Computed properties of Sc6RuP2 (P-62m)

The starting structure is a calculated one from the Open Quantum Materials Database.

We optimised the atoms and lattice with plane-wave r2SCAN in our DFT code, keeping the symmetry. For comparison we relaxed it with the hybrid HSE06 (our DFT code), PBEsol (our DFT code) and the machine-learned potential PET-MAD-S 1.6.

Computing times, on virtual CPUs of a shared AMD EPYC server
Method | k-points | One run
r2SCAN (our DFT code) | 6×6×9 | 82 s on 1 CPU
r2SCAN (VASP) | 6×6×9 | not given
PBEsol (our DFT code) | 6×6×9 | 41 s on 1 CPU
r2SCAN+SOC (our DFT code) | 6×6×9 | 2.2 min on 2 CPUs
HSE06 (our DFT code) | 6×6×9 | 94 s on 8 CPUs
HISS (our DFT code) | 6×6×9 | 1.9 min on 8 CPUs
PET-MAD-S 1.6 | n/a | under 1 s on 1 CPU
PBEsol+DMFT (w2dynamics) | 8×6×6 | not given
One run is the wall time to compute the 9-atom cell from scratch, at fixed geometry with those k-points, plus any analysis of its bands, orbitals and charges, which differs between methods. DMFT's k-points and times are for primitive cells, which can have fewer atoms, and one run covers its bands and all the iterations of its loop.

The formation energy's elemental references include orthorhombic P. HSE06 tends to make a metal's bands too wide and its moments too large, so a GGA is often nearer to measurement. The density of states is a broadened average over interpolated bands, and can be 20% or more from the value at the Fermi level itself.

Property | Method and value
Formation energy (eV/atom) | r2SCAN gives −0.928, HSE06 gives −0.935, PBEsol gives −0.869, PET-MAD-S 1.6 gives −0.941
Volume per atom (Å³) | r2SCAN gives 19.23, HSE06 gives 19.29, PBEsol gives 18.58, PET-MAD-S 1.6 gives 18.89
Bulk modulus (GPa) | PBEsol gives 96, PET-MAD-S 1.6 gives 86
Density of states at E_F (states/eV per atom) | r2SCAN gives 1.10, HSE06 gives 0.86, PBEsol gives 1.14
Shear modulus (GPa) | PBEsol gives 44, PET-MAD-S 1.6 gives 48
Debye temperature from elasticity (K) | PBEsol gives 403, PET-MAD-S 1.6 gives 417

It has no band gap in r2SCAN, and the states at the Fermi level are mainly Sc d. It has none in HSE06 or HISS either. Dynamical mean-field theory (PBEsol+DMFT in w2dynamics; U = 4.7 eV and J = 0.62 eV on Ru d; a static U of 2 eV on P p) describes the paramagnet at 600 K. Such results depend on U and J, and some true Mott insulators stay metals. The paramagnet is a Fermi liquid. It has a mass enhancement of 1.0 and no large unscreened d moment.

At 0 K, PBEsol finds no imaginary vibration in a supercell of 144 atoms.

The crystal is hexagonal (P-62m). Its primitive cell in fractional coordinates:
a, b, c = 7.194, 7.194, 3.862 Å; α, β, γ = 90°, 90°, 120°
P 0.6667 0.3333 0.5
P 0.3333 0.6667 0.5
Sc 0 0.5906 0
Sc 0.5906 0 0
Sc 0.4094 0.4094 0
Sc 0 0.2509 0.5
Sc 0.2509 0 0.5
Sc 0.7491 0.7491 0.5
Ru 0 0 0